Relaxed structures: HfPtNi4

In HfPtNi4, one Ni atom in 16 was replaced by Mn, Pd or Au. All runs used one cell of 24 atoms, in which the atoms and the lattice relaxed.

Mn substituting for Ni in HfPtNi4 (F-43m), 1 in 16, spin-polarized, relaxed in PBEsol:
{"group": "R3m", "cell": {"a": 9.472, "c": 11.564}, "sites": [["Hf", "3a", 0, 0, 0.9999], ["Hf", "9b", 0.1706, 0.3412, 0.3325], ["Mn", "3a", 0, 0, 0.3765], ["Ni", "9b", 0.0835, 0.1671, 0.54], ["Ni", "9b", 0.1676, 0.3352, 0.7093], ["Ni", "9b", 0.168, 0.084, 0.2099], ["Ni", "18c", 0.0012, 0.2503, 0.8748], ["Pt", "3a", 0, 0, 0.7493], ["Pt", "9b", 0.167, 0.334, 0.0835]]}

Mn substituting for Ni in HfPtNi4 (F-43m), 1 in 16, spin-polarized, relaxed in HSE06 (doubtful):
{"group": "R3m", "cell": {"a": 9.591, "c": 11.689}, "sites": [["Hf", "3a", 0, 0, 0.0002], ["Hf", "9b", 0.1715, 0.3431, 0.3306], ["Mn", "3a", 0, 0, 0.377], ["Ni", "9b", 0.0832, 0.1664, 0.542], ["Ni", "9b", 0.1678, 0.3357, 0.7114], ["Ni", "9b", 0.1715, 0.0857, 0.2097], ["Ni", "18c", 0.0033, 0.2506, 0.8741], ["Pt", "3a", 0, 0, 0.7493], ["Pt", "9b", 0.1672, 0.3344, 0.0826]]}

Pd substituting for Ni in HfPtNi4 (F-43m), 1 in 16, relaxed in PBEsol:
{"group": "R3m", "cell": {"a": 9.471, "c": 11.686}, "sites": [["Hf", "3a", 0, 0, 0.9981], ["Hf", "9b", 0.1679, 0.3358, 0.3336], ["Ni", "9b", 0.0835, 0.167, 0.5471], ["Ni", "9b", 0.167, 0.334, 0.7088], ["Ni", "9b", 0.1692, 0.0846, 0.2034], ["Ni", "18c", 0.0008, 0.2507, 0.8741], ["Pd", "3a", 0, 0, 0.3763], ["Pt", "3a", 0, 0, 0.7514], ["Pt", "9b", 0.0061, 0.503, 0.7501]]}

Pd substituting for Ni in HfPtNi4 (F-43m), 1 in 16, relaxed in HSE06:
{"group": "R3m", "cell": {"a": 9.509, "c": 11.735}, "sites": [["Hf", "3a", 0, 0, 0.9979], ["Hf", "9b", 0.1682, 0.3364, 0.3337], ["Ni", "9b", 0.0836, 0.1671, 0.5472], ["Ni", "9b", 0.1668, 0.3335, 0.709], ["Ni", "9b", 0.1697, 0.0849, 0.2026], ["Ni", "18c", 0.0008, 0.2505, 0.8744], ["Pd", "3a", 0, 0, 0.376], ["Pt", "3a", 0, 0, 0.7515], ["Pt", "9b", 0.005, 0.5025, 0.7502]]}

Au substituting for Ni in HfPtNi4 (F-43m), 1 in 16, relaxed in PBEsol:
{"group": "R3m", "cell": {"a": 9.497, "c": 11.723}, "sites": [["Au", "3a", 0, 0, 0.3759], ["Hf", "3a", 0, 0, 0.9977], ["Hf", "9b", 0.1693, 0.3387, 0.3333], ["Ni", "9b", 0.0839, 0.1679, 0.5488], ["Ni", "9b", 0.1671, 0.3342, 0.7088], ["Ni", "9b", 0.1697, 0.0849, 0.2019], ["Ni", "18c", 0.0007, 0.2504, 0.8742], ["Pt", "3a", 0, 0, 0.7517], ["Pt", "9b", 0.0085, 0.5042, 0.7504]]}

Au substituting for Ni in HfPtNi4 (F-43m), 1 in 16, relaxed in HSE06:
{"group": "R3m", "cell": {"a": 9.538, "c": 11.771}, "sites": [["Au", "3a", 0, 0, 0.3754], ["Hf", "3a", 0, 0, 0.9978], ["Hf", "9b", 0.1698, 0.3395, 0.3332], ["Ni", "9b", 0.0841, 0.1683, 0.5488], ["Ni", "9b", 0.167, 0.3339, 0.709], ["Ni", "9b", 0.1702, 0.0851, 0.2011], ["Ni", "18c", 0.0008, 0.2498, 0.8745], ["Pt", "3a", 0, 0, 0.7516], ["Pt", "9b", 0.0067, 0.5034, 0.7506]]}
